Relaxed structures: HfSe3

A uniaxial stress strained HfSe3 along [100]. Positive strain is tensile. The atoms and the rest of the lattice relaxed, so that the only stress is the imposed one.

HfSe3 (P21/m), relaxed in rev-vdW-DF2 (VASP):
{"group": "P2_1/m", "cell": {"a": 5.389, "b": 3.715, "c": 9.428, "beta": 97.5}, "sites": [["Hf", "2e", 0.2142, 0.75, 0.3417], ["Se", "2e", 0.0518, 0.75, 0.8265], ["Se", "2e", 0.2628, 0.25, 0.5542], ["Se", "2e", 0.3938, 0.25, 0.167]]}

HfSe3 (P21/m), -1% uniaxial strain along [100], relaxed in HSE06+D3 (VASP):
{"group": "P2_1/m", "cell": {"a": 5.314, "b": 3.714, "c": 9.61, "beta": 97.32}, "sites": [["Hf", "2e", 0.2146, 0.75, 0.3456], ["Se", "2e", 0.0464, 0.75, 0.8205], ["Se", "2e", 0.262, 0.25, 0.5511], ["Se", "2e", 0.3936, 0.25, 0.1761]]}

HfSe3 (P21/m), -1% uniaxial strain along [100], relaxed in rev-vdW-DF2 (VASP):
{"group": "P2_1/m", "cell": {"a": 5.335, "b": 3.719, "c": 9.437, "beta": 97.45}, "sites": [["Hf", "2e", 0.2138, 0.75, 0.3408], ["Se", "2e", 0.0551, 0.75, 0.8266], ["Se", "2e", 0.2627, 0.25, 0.5534], ["Se", "2e", 0.3951, 0.25, 0.166]]}

HfSe3 (P21/m), -1% uniaxial strain along [100], relaxed in r2SCAN+D3(BJ) (VASP):
{"group": "P2_1/m", "cell": {"a": 5.337, "b": 3.721, "c": 9.449, "beta": 97.55}, "sites": [["Hf", "2e", 0.2138, 0.75, 0.3427], ["Se", "2e", 0.0497, 0.75, 0.8258], ["Se", "2e", 0.2626, 0.25, 0.5522], ["Se", "2e", 0.3902, 0.25, 0.1686]]}

HfSe3 (P21/m), +1% uniaxial strain along [100], relaxed in HSE06+D3 (VASP):
{"group": "P2_1/m", "cell": {"a": 5.421, "b": 3.705, "c": 9.593, "beta": 97.32}, "sites": [["Hf", "2e", 0.2158, 0.75, 0.347], ["Se", "2e", 0.04, 0.75, 0.8199], ["Se", "2e", 0.262, 0.25, 0.5525], ["Se", "2e", 0.3917, 0.25, 0.1773]]}

HfSe3 (P21/m), +1% uniaxial strain along [100], relaxed in rev-vdW-DF2 (VASP):
{"group": "P2_1/m", "cell": {"a": 5.443, "b": 3.712, "c": 9.416, "beta": 97.58}, "sites": [["Hf", "2e", 0.2146, 0.75, 0.3425], ["Se", "2e", 0.0488, 0.75, 0.8264], ["Se", "2e", 0.263, 0.25, 0.555], ["Se", "2e", 0.3922, 0.25, 0.1679]]}

HfSe3 (P21/m), +1% uniaxial strain along [100], relaxed in r2SCAN+D3(BJ) (VASP):
{"group": "P2_1/m", "cell": {"a": 5.445, "b": 3.712, "c": 9.425, "beta": 97.63}, "sites": [["Hf", "2e", 0.2148, 0.75, 0.344], ["Se", "2e", 0.0438, 0.75, 0.8254], ["Se", "2e", 0.2628, 0.25, 0.5537], ["Se", "2e", 0.3877, 0.25, 0.1696]]}

HfSe3 (P21/m), +2% uniaxial strain along [100], relaxed in HSE06+D3 (VASP):
{"group": "P2_1/m", "cell": {"a": 5.474, "b": 3.701, "c": 9.58, "beta": 97.3}, "sites": [["Hf", "2e", 0.2165, 0.75, 0.3476], ["Se", "2e", 0.0367, 0.75, 0.8196], ["Se", "2e", 0.2621, 0.25, 0.5532], ["Se", "2e", 0.3908, 0.25, 0.1777]]}

HfSe3 (P21/m), +2% uniaxial strain along [100], relaxed in rev-vdW-DF2 (VASP):
{"group": "P2_1/m", "cell": {"a": 5.497, "b": 3.708, "c": 9.403, "beta": 97.64}, "sites": [["Hf", "2e", 0.2149, 0.75, 0.3432], ["Se", "2e", 0.0461, 0.75, 0.8262], ["Se", "2e", 0.2632, 0.25, 0.5559], ["Se", "2e", 0.3906, 0.25, 0.1685]]}

HfSe3 (P21/m), +2% uniaxial strain along [100], relaxed in r2SCAN+D3(BJ) (VASP):
{"group": "P2_1/m", "cell": {"a": 5.499, "b": 3.708, "c": 9.411, "beta": 97.66}, "sites": [["Hf", "2e", 0.2154, 0.75, 0.3446], ["Se", "2e", 0.0408, 0.75, 0.8252], ["Se", "2e", 0.2629, 0.25, 0.5544], ["Se", "2e", 0.3865, 0.25, 0.17]]}

HfSe3 (P21/m), +2% uniaxial strain along [100], other dimensions held, relaxed in HSE06+D3 (VASP):
{"group": "P2_1/m", "cell": {"a": 5.475, "b": 3.71, "c": 9.603, "beta": 97.44}, "sites": [["Hf", "2e", 0.2159, 0.75, 0.3479], ["Se", "2e", 0.0378, 0.75, 0.8189], ["Se", "2e", 0.2622, 0.25, 0.5529], ["Se", "2e", 0.3897, 0.25, 0.1786]]}

HfSe3 (P21/m), +2% uniaxial strain along [100], other dimensions held, relaxed in rev-vdW-DF2 (VASP):
{"group": "P2_1/m", "cell": {"a": 5.497, "b": 3.715, "c": 9.431, "beta": 97.65}, "sites": [["Hf", "2e", 0.2148, 0.75, 0.3436], ["Se", "2e", 0.046, 0.75, 0.8255], ["Se", "2e", 0.2631, 0.25, 0.5555], ["Se", "2e", 0.3906, 0.25, 0.1695]]}

HfSe3 (P21/m), +2% uniaxial strain along [100], other dimensions held, relaxed in r2SCAN+D3(BJ) (VASP):
{"group": "P2_1/m", "cell": {"a": 5.499, "b": 3.717, "c": 9.441, "beta": 97.73}, "sites": [["Hf", "2e", 0.215, 0.75, 0.345], ["Se", "2e", 0.0413, 0.75, 0.8245], ["Se", "2e", 0.2629, 0.25, 0.554], ["Se", "2e", 0.3861, 0.25, 0.1712]]}
